Trigonal InSb4S7 from first principles

InSb4S7 was built from InSb4Te7 (P-3m1) by replacing Te by S.

How was it computed?
We optimised the atoms and lattice with plane-wave r2SCAN+rVV10 in VASP, keeping the symmetry. For comparison we relaxed it with optPBE-vdW (VASP).

Computing times, on virtual CPUs of a shared AMD EPYC server
Method | k-points | One run
r2SCAN+rVV10 (VASP) | 10×10×2 | 3 min on 6 CPUs
optPBE-vdW (VASP) | 10×10×2 | 2.5 min on 2 CPUs
MS2 (VASP) | 10×10×2 | 37 min on 1 CPU
HSE06 (VASP) | 10×10×2 | 24 min on 16 CPUs
One run is the wall time to compute the 12-atom cell from scratch, at fixed geometry with those k-points, plus any analysis of its bands, orbitals and charges, which differs between methods. HSE06 (VASP) takes its exact exchange from every second k-point along each axis.

The formation energy's elemental references include the S8 molecule. optPBE-vdW is a nonlocal van der Waals functional whose exchange was fitted to molecular dimers. The density of states is a broadened average over interpolated bands, and can be 20% or more from the value at the Fermi level itself.

What does the calculation predict?
Method | Formation energy (eV/atom) | Volume per atom (Å³) | Density of states within 0.4 eV of E_F (states/eV per atom)
r2SCAN+rVV10 | −0.340 | 23.93 | 0.24
optPBE-vdW | −0.371 | 25.19 | 0.24

It has no band gap in r2SCAN+rVV10, and the states at the Fermi level are mainly S p and In s. It has none in HSE06 either.

Where are the atoms?
The crystal is trigonal (P-3m1). Its primitive cell in fractional coordinates:
a, b, c = 3.912, 3.912, 21.671 Å; α, β, γ = 90°, 90°, 120°
In 0 0 0
Sb 0.3333 0.6667 0.1583
Sb 0.6667 0.3333 0.8417
Sb 0.3333 0.6667 0.4172
Sb 0.6667 0.3333 0.5828
S 0 0 0.5
S 0 0 0.2227
S 0 0 0.7773
S 0.3333 0.6667 0.6482
S 0.6667 0.3333 0.3518
S 0.3333 0.6667 0.9267
S 0.6667 0.3333 0.0733